Relaxed structures: CaLaPd2As2

In CaLaPd2As2, every La atom was replaced by Sc, Y, Ce or Sm. Each began in the structure of CaLaPd2As2, and the atoms and the lattice relaxed within its symmetry.

CaLaPd2As2 (P-3m1), relaxed in PBEsol (VASP):
{"group": "P-3m1", "cell": {"a": 4.277, "c": 8.052}, "sites": [["As", "2d", "1/3", "2/3", 0.747], ["Ca", "1a", 0, 0, 0], ["La", "1b", 0, 0, 0.5], ["Pd", "2d", "1/3", "2/3", 0.2404]]}

CaLaPd2As2 (P-3m1), relaxed in optB88-vdW (SIESTA):
{"group": "P-3m1", "cell": {"a": 4.37, "c": 8.069}, "sites": [["As", "2d", "1/3", "2/3", 0.7492], ["Ca", "1a", 0, 0, 0], ["La", "1b", 0, 0, 0.5], ["Pd", "2d", "1/3", "2/3", 0.2373]]}

CaScPd2As2 (P-3m1), unstable to distortion according to a learned potential, relaxed in TM (VASP):
{"group": "P-3m1", "cell": {"a": 4.345, "c": 6.851}, "sites": [["As", "2d", "1/3", "2/3", 0.7337], ["Ca", "1a", 0, 0, 0], ["Pd", "2d", "1/3", "2/3", 0.3195], ["Sc", "1b", 0, 0, 0.5]]}

CaScPd2As2 (P-3m1), unstable to distortion according to a learned potential, relaxed in r2SCAN (VASP):
{"group": "P-3m1", "cell": {"a": 4.339, "c": 7.058}, "sites": [["As", "2d", "1/3", "2/3", 0.7328], ["Ca", "1a", 0, 0, 0], ["Pd", "2d", "1/3", "2/3", 0.3163], ["Sc", "1b", 0, 0, 0.5]]}

CaYPd2As2 (P-3m1), relaxed in TM (VASP):
{"group": "P-3m1", "cell": {"a": 4.247, "c": 7.783}, "sites": [["As", "2d", "1/3", "2/3", 0.7398], ["Ca", "1a", 0, 0, 0], ["Pd", "2d", "1/3", "2/3", 0.2565], ["Y", "1b", 0, 0, 0.5]]}

CaYPd2As2 (P-3m1), relaxed in r2SCAN (VASP):
{"group": "P-3m1", "cell": {"a": 4.254, "c": 7.963}, "sites": [["As", "2d", "1/3", "2/3", 0.7404], ["Ca", "1a", 0, 0, 0], ["Pd", "2d", "1/3", "2/3", 0.2584], ["Y", "1b", 0, 0, 0.5]]}

CaYPd2As2 (P-3m1), relaxed in optB88-vdW (SIESTA):
{"group": "P-3m1", "cell": {"a": 4.316, "c": 7.846}, "sites": [["As", "2d", "1/3", "2/3", 0.7398], ["Ca", "1a", 0, 0, 0], ["Pd", "2d", "1/3", "2/3", 0.2559], ["Y", "1b", 0, 0, 0.5]]}

CaCePd2As2 (P-3m1), relaxed in r2SCAN (VASP):
{"group": "P-3m1", "cell": {"a": 4.325, "c": 7.739}, "sites": [["As", "2d", "1/3", "2/3", 0.7341], ["Ca", "1a", 0, 0, 0], ["Ce", "1b", 0, 0, 0.5], ["Pd", "2d", "1/3", "2/3", 0.2467]]}

CaScPd2As2 (P-3m1), held on the lattice of CaLaPd2As2, relaxed in PBEsol (VASP):
{"group": "P-3m1", "cell": {"a": 4.277, "c": 8.052}, "sites": [["As", "2d", "1/3", "2/3", 0.7264], ["Ca", "1a", 0, 0, 0], ["Pd", "2d", "1/3", "2/3", 0.2825], ["Sc", "1b", 0, 0, 0.5]]}

CaScPd2As2 (P-3m1), held on the lattice of CaLaPd2As2, relaxed in TM (VASP):
{"group": "P-3m1", "cell": {"a": 4.299, "c": 7.999}, "sites": [["As", "2d", "1/3", "2/3", 0.7279], ["Ca", "1a", 0, 0, 0], ["Pd", "2d", "1/3", "2/3", 0.2851], ["Sc", "1b", 0, 0, 0.5]]}

CaScPd2As2 (P-3m1), held on the lattice of CaLaPd2As2, relaxed in r2SCAN (VASP):
{"group": "P-3m1", "cell": {"a": 4.311, "c": 8.174}, "sites": [["As", "2d", "1/3", "2/3", 0.7293], ["Ca", "1a", 0, 0, 0], ["Pd", "2d", "1/3", "2/3", 0.2824], ["Sc", "1b", 0, 0, 0.5]]}
